Relaxed structures: CoTi

In CoTi, one Ti atom in 16 was replaced by Ni or Zn. All runs used one cell of 32 atoms, in which the atoms and the lattice relaxed.

Zn substituting for Ti in CoTi (Pm-3m), 1 in 16, spin-polarized, relaxed in PBE (Quantum ESPRESSO):
{"group": "Fm-3m", "cell": {"a": 11.895}, "sites": [["Co", "32f", 0.124, 0.124, 0.376], ["Co", "32f", 0.1271, 0.1271, 0.1271], ["Ti", "4b", 0, 0, 0.5], ["Ti", "8c", 0.25, 0.25, 0.25], ["Ti", "24d", 0, 0.25, 0.25], ["Ti", "24e", 0, 0, 0.2445], ["Zn", "4a", 0, 0, 0]]}
